NbMo3As4 (Cmc21)

The starting structure is that of MoAs (Pnma), with 1/4 of the Mo replaced by Nb in one ordered arrangement.

VASP relaxed the cell in PBE, with PBE PAW potentials (As, Nb_sv, Mo_sv), a 450 eV cutoff, Gaussian smearing of 0.1 eV. A copy was also relaxed with the machine-learned potential SevenNet-0 and r2SCAN (GPAW).

Computing times, on virtual CPUs of a shared server
Method | k-points | One run
PBE (VASP) | 5×5×5 | not given
r2SCAN (GPAW) | 5×5×5 | 10 min on 8 CPUs
SevenNet-0 | n/a | under 1 s on 1 CPU
One run is the wall time to compute the 16-atom cell from scratch, at fixed geometry with those k-points, plus any analysis of its bands, orbitals and charges, which differs between methods.

The density of states is a broadened average over interpolated bands, and can be 20% or more from the value at the Fermi level itself.

The crystal is orthorhombic (Cmc21). Its primitive cell in fractional coordinates:
a, b, c = 7.325, 7.325, 6.08 Å; α, β, γ = 90°, 90°, 124.18°
As 0.1629 0.8371 0.3119
As 0.8363 0.6527 0.6892
As 0.34 0.66 0.8065
As 0.6527 0.8363 0.1892
As 0.66 0.34 0.3065
As 0.3473 0.1637 0.6892
As 0.8371 0.1629 0.8119
As 0.1637 0.3473 0.1892
Nb 0.9662 0.0338 0.4898
Nb 0.0338 0.9662 0.9898
Mo 0.4669 0.5331 0.4866
Mo 0.5378 0.9709 0.5134
Mo 0.5331 0.4669 0.9866
Mo 0.4622 0.0291 0.0134
Mo 0.0291 0.4622 0.5134
Mo 0.9709 0.5378 0.0134

Method | Formation energy (eV/atom) | Volume per atom (Å³) | Bulk modulus (GPa) | Density of states within 0.4 eV of E_F (states/eV per atom)
PBE | −0.329 | 16.87 | n/a | 0.61
SevenNet-0 | −0.422 | 16.93 | 155 | n/a
r2SCAN | n/a | 16.74 | n/a | 0.55

It has no band gap in PBE, and the states at the Fermi level are mainly Mo d.

At 0 K, SevenNet-0 finds no imaginary vibration in a supercell of 32 atoms.